Relaxed structures: Nb3AsP2

In Nb3AsP2, one P atom in 12 (site 2 of 3) was replaced by Ge, Se or Te. All runs used one cell of 36 atoms, in which the atoms and the lattice relaxed.

Nb3AsP2 (C2), relaxed in r2SCAN:
{"group": "C2", "cell": {"a": 4.778, "b": 11.581, "c": 7.534, "beta": 108.03}, "sites": [["As", "4c", 0.1663, 0.8331, 0.8352], ["Nb", "2a", 0, 0.5049, 0], ["Nb", "2b", 0, 0.7476, 0.5], ["Nb", "4c", 0.1627, 0.2466, 0.8276], ["Nb", "4c", 0.1734, 0.0018, 0.3356], ["P", "2a", 0, 0.0835, 0], ["P", "2b", 0, 0.3323, 0.5], ["P", "4c", 0.1696, 0.5823, 0.3343]]}

Nb3AsP2 (C2), relaxed in PBEsol:
{"group": "C2", "cell": {"a": 4.752, "b": 11.404, "c": 7.487, "beta": 107.88}, "sites": [["As", "4c", 0.1662, 0.8329, 0.3354], ["Nb", "2a", 0, 0.7481, 0], ["Nb", "2b", 0, 0.5051, 0.5], ["Nb", "4c", 0.1623, 0.247, 0.3275], ["Nb", "4c", 0.1735, 0.0019, 0.8354], ["P", "2a", 0, 0.3322, 0], ["P", "2b", 0, 0.083, 0.5], ["P", "4c", 0.17, 0.5818, 0.8344]]}

Ge substituting for P (site 2 of 3) in Nb3AsP2 (C2), 1 in 12, relaxed in r2SCAN:
36
Lattice="6.8204 -5.7814 -2.2648 6.8205 5.7842 -2.2716 2.2329 5.7788 6.8311" pbc="T T T"
Nb 11.414 0.013 -3.757
Nb 10.634 2.897 -2.248
Nb 8.373 -2.925 -1.532
P 4.528 0.957 -1.489
P 12.107 0.952 -1.488
As 8.319 3.842 -1.519
As 6.082 -1.935 -0.744
Nb 9.869 0.01 -0.73
Nb 13.585 2.845 -0.726
Nb 6.023 2.851 -0.738
P 7.572 0.958 -0.003
P 11.357 3.84 0.018
P 3.787 3.859 0.005
Nb 7.565 5.842 0.005
Nb 9.111 2.851 0.748
As 9.05 -1.935 0.764
Nb 5.288 0.022 0.797
Nb 10.567 5.792 1.448
P 3.02 0.954 1.492
P 10.586 0.955 1.535
As 6.814 3.849 1.527
Nb 8.305 0.057 2.287
Nb 4.529 2.862 2.284
Nb 12.089 2.869 2.297
P 8.309 6.746 2.285
As 9.801 3.87 3.044
Nb 9.825 8.661 3.008
P 6.025 0.942 3.072
Nb 6.026 5.804 3.073
Nb 7.505 2.85 3.821
Ge 11.329 6.718 3.792
As 7.549 9.628 3.798
P 9.066 0.967 4.557
P 5.267 3.83 4.569
Nb 8.998 5.828 4.575
Nb 4.512 5.794 6.045

Ge substituting for P (site 2 of 3) in Nb3AsP2 (C2), 1 in 12, relaxed in PBEsol:
36
Lattice="6.7839 -5.7005 -2.2506 6.7827 5.7002 -2.2536 2.2231 5.6983 6.7937" pbc="T T T"
Nb 11.359 0.016 -3.729
Nb 10.578 2.854 -2.228
Nb 8.328 -2.881 -1.522
P 4.501 0.939 -1.476
P 12.043 0.932 -1.473
As 8.273 3.779 -1.508
As 6.052 -1.913 -0.736
Nb 9.818 0.014 -0.718
Nb 5.989 2.813 -0.728
Nb 13.511 2.803 -0.713
P 7.533 0.941 -0.003
P 3.767 3.803 0.007
P 11.297 3.78 0.023
Nb 7.526 5.764 0.007
Nb 9.063 2.813 0.748
As 9 -1.912 0.762
Nb 5.262 0.025 0.796
Nb 10.506 5.714 1.44
P 3.005 0.938 1.479
P 10.53 0.938 1.53
As 6.78 3.791 1.522
Nb 8.261 0.063 2.276
Nb 4.504 2.824 2.275
Nb 12.024 2.831 2.291
P 8.264 6.644 2.276
As 9.747 3.812 3.031
Nb 9.77 8.538 2.996
P 5.993 0.925 3.06
Nb 5.995 5.726 3.062
Nb 7.465 2.812 3.806
Ge 11.27 6.611 3.773
As 7.51 9.488 3.781
P 9.022 0.951 4.532
P 5.239 3.771 4.547
Nb 8.946 5.753 4.555
Nb 4.488 5.718 6.011

Se substituting for P (site 2 of 3) in Nb3AsP2 (C2), 1 in 12, relaxed in r2SCAN:
36
Lattice="6.8057 -5.8033 -2.2729 6.806 5.804 -2.2738 2.2201 5.8032 6.8256" pbc="T T T"
Nb 11.387 0.005 -3.767
Nb 10.604 2.904 -2.256
Nb 8.351 -2.936 -1.537
P 4.525 0.962 -1.497
P 12.084 0.959 -1.498
As 8.299 3.878 -1.522
As 6.06 -1.943 -0.754
Nb 9.846 0.004 -0.74
Nb 6.011 2.86 -0.741
Nb 13.55 2.863 -0.737
P 7.546 0.959 0.002
P 3.786 3.855 0.007
P 11.32 3.855 0.003
Nb 7.547 5.861 0.001
Nb 9.085 2.86 0.736
As 9.032 -1.941 0.756
Nb 5.269 0.019 0.787
Nb 10.542 5.805 1.444
P 3.012 0.961 1.494
P 10.557 0.962 1.515
As 6.796 3.866 1.52
Nb 8.287 0.053 2.278
Nb 4.515 2.872 2.281
Nb 12.056 2.88 2.282
P 8.285 6.775 2.276
P 6.015 0.946 3.047
As 9.762 3.863 3.028
Nb 9.801 8.699 3.006
Nb 6.01 5.826 3.066
Nb 7.477 2.86 3.813
Se 11.296 6.748 3.781
As 7.532 9.666 3.794
P 9.032 0.975 4.547
P 5.25 3.87 4.557
Nb 8.974 5.84 4.563
Nb 4.495 5.83 6.038

Se substituting for P (site 2 of 3) in Nb3AsP2 (C2), 1 in 12, relaxed in PBEsol:
36
Lattice="6.7617 -5.725 -2.2637 6.7627 5.7263 -2.2639 2.2022 5.7257 6.785" pbc="T T T"
Nb 11.311 0.01 -3.748
Nb 10.532 2.865 -2.251
Nb 8.297 -2.892 -1.535
P 4.496 0.947 -1.489
P 12.005 0.942 -1.494
As 8.243 3.825 -1.518
As 6.022 -1.92 -0.752
Nb 9.78 0.009 -0.746
Nb 5.972 2.824 -0.738
Nb 13.461 2.827 -0.738
P 7.496 0.943 -0.002
P 3.763 3.8 0.006
P 11.246 3.802 -0.003
Nb 7.498 5.788 -0.004
As 8.97 -1.918 0.746
Nb 9.024 2.824 0.725
Nb 5.235 0.022 0.781
Nb 10.472 5.733 1.434
P 2.991 0.946 1.482
P 10.488 0.947 1.499
As 6.752 3.812 1.508
Nb 8.232 0.058 2.26
Nb 4.485 2.836 2.266
Nb 11.975 2.846 2.263
P 8.229 6.681 2.258
P 5.974 0.929 3.026
As 9.693 3.808 3.003
Nb 5.97 5.752 3.047
Nb 9.739 8.582 2.984
Nb 7.425 2.823 3.789
Se 11.221 6.653 3.751
As 7.482 9.534 3.768
P 8.971 0.96 4.516
P 5.213 3.817 4.528
Nb 8.918 5.769 4.53
Nb 4.461 5.757 6

Te substituting for P (site 2 of 3) in Nb3AsP2 (C2), 1 in 12, relaxed in r2SCAN:
36
Lattice="6.8399 -5.8256 -2.2694 6.8391 5.8255 -2.2715 2.2418 5.8242 6.8496" pbc="T T T"
Nb 11.52 -0.018 -3.767
Nb 10.69 2.96 -2.227
Nb 8.402 -2.942 -1.541
P 4.528 0.978 -1.483
P 12.155 0.966 -1.481
As 8.342 3.901 -1.518
As 6.106 -1.965 -0.742
Nb 9.938 -0.02 -0.664
Nb 6.05 2.865 -0.734
Nb 13.623 2.868 -0.718
P 7.588 0.949 0.01
P 3.827 3.869 0.021
P 11.392 3.859 0.026
Nb 7.589 5.891 0.009
Nb 9.131 2.865 0.745
As 9.071 -1.96 0.762
Nb 5.301 0.018 0.797
Nb 10.569 5.801 1.398
P 3.03 0.976 1.48
As 6.834 3.88 1.534
P 10.617 0.976 1.556
Nb 8.336 0.052 2.297
Nb 4.547 2.878 2.3
Nb 12.118 2.896 2.317
P 8.326 6.804 2.291
As 9.801 3.878 3.042
Nb 9.823 8.78 3.012
P 6.052 0.936 3.066
Nb 6.045 5.855 3.087
Nb 7.515 2.865 3.837
Te 11.361 6.75 3.805
As 7.563 9.691 3.812
P 9.106 0.989 4.562
P 5.282 3.894 4.582
Nb 8.954 5.838 4.603
Nb 4.526 5.858 6.063

Te substituting for P (site 2 of 3) in Nb3AsP2 (C2), 1 in 12, relaxed in PBEsol:
36
Lattice="6.796 -5.7457 -2.2594 6.796 5.7461 -2.2607 2.2246 5.7451 6.8088" pbc="T T T"
Nb 11.448 -0.012 -3.748
Nb 10.62 2.919 -2.22
Nb 8.349 -2.895 -1.54
P 12.076 0.949 -1.475
P 4.496 0.964 -1.473
As 8.287 3.845 -1.515
As 6.069 -1.942 -0.739
Nb 9.874 -0.014 -0.666
Nb 6.013 2.828 -0.731
Nb 13.535 2.831 -0.718
P 7.541 0.932 0.005
P 3.805 3.816 0.021
P 11.319 3.803 0.021
Nb 7.542 5.816 0.004
Nb 9.071 2.828 0.734
As 9.008 -1.936 0.753
Nb 5.268 0.021 0.791
Nb 10.497 5.728 1.385
P 3.01 0.961 1.465
P 10.549 0.962 1.544
As 6.791 3.826 1.523
Nb 8.281 0.056 2.28
Nb 4.517 2.841 2.287
Nb 12.038 2.864 2.3
P 8.272 6.707 2.275
P 6.01 0.919 3.049
As 9.73 3.824 3.018
Nb 9.759 8.659 2.99
Nb 6.005 5.78 3.069
Nb 7.462 2.828 3.814
Te 11.286 6.649 3.777
As 7.514 9.556 3.787
P 9.048 0.976 4.53
P 5.245 3.838 4.554
Nb 8.894 5.766 4.571
Nb 4.493 5.782 6.025
